Ta6CN5 (P-31m)

This crystal was built from Nb6CN5 (P-31m; itself made from NbN by substitution) by replacing Nb by Ta.

Our DFT code relaxed the cell in r2SCAN, with our DFT code's soft PAW datasets, plane waves to 500 eV, Gaussian smearing of 0.1 eV. A copy was also relaxed with the hybrid HSE06 (our DFT code).

Computing times, on virtual CPUs of a shared AMD EPYC server
Method | k-points | One run
r2SCAN (our DFT code) | 7×7×6 | 40 s on 1 CPU
SCAN+rVV10 (VASP) | 7×7×6 | not given
rSCAN (VASP) | 7×7×6 | not given
HSE12 (our DFT code) | 7×7×6 | 41 s on 6 CPUs
HSE06 (our DFT code) | 7×7×6 | 51 s on 6 CPUs
One run is the wall time to compute the 12-atom cell from scratch, at fixed geometry with those k-points, plus any analysis of its bands, orbitals and charges, which differs between methods.

The formation energy's elemental references include diamond-cubic C. The resistivity is only the part that phonons cause in a perfect, ordered crystal, by the Boltzmann equation with harmonic phonons and no thermal expansion. In tests, half of 74 compounds measured 1.1 to 2 times r2SCAN's value, or 1.2 to 2.1 times PBEsol's, in part from their defects. A quarter measured more, carbides often several times as much, and a few about a third less than was computed. Spin-orbit coupling is left out, and can matter with Ta: in tests with Ta, W, Re, Ir and Pt, leaving it out put the resistivity 4 to 36% low. The mean over directions is the inverse of the mean conductivity, and is near a polycrystal's value. HSE06 tends to make a metal's bands too wide and its moments too large, so a GGA is often nearer to measurement.

Property | Method and value
Formation energy (eV/atom) | r2SCAN gives −1.155, HSE06 gives −1.114
Volume per atom (Å³) | r2SCAN gives 10.65, HSE06 gives 10.55
Resistivity from phonons at 300 K (mean over directions), in μΩ cm | r2SCAN gives 28.4

It has no band gap in r2SCAN, and the states at the Fermi level are mainly Ta d. It has none in HSE12 or HSE06 either. PBEsol in our DFT code disagrees on the resistivity from phonons at 300 K (mean over directions), giving 20.6 μΩ cm.

At 0 K, r2SCAN finds no imaginary vibration in a supercell of 96 atoms.

The crystal is trigonal (P-31m). Its primitive cell in extended XYZ format, in Å:
12
Lattice="5.148 0 0 -2.574 4.4583 0 0 0 5.569" pbc="T T T"
C 0 0 2.784
N 0 0 0
N 0 2.972 2.784
N 0 2.972 0
N 2.574 1.486 2.784
N 2.574 1.486 0
Ta 1.709 0 4.168
Ta 0.855 1.48 1.401
Ta 1.719 2.978 4.168
Ta 3.439 0 1.401
Ta -0.855 1.48 4.168
Ta -1.719 2.978 1.401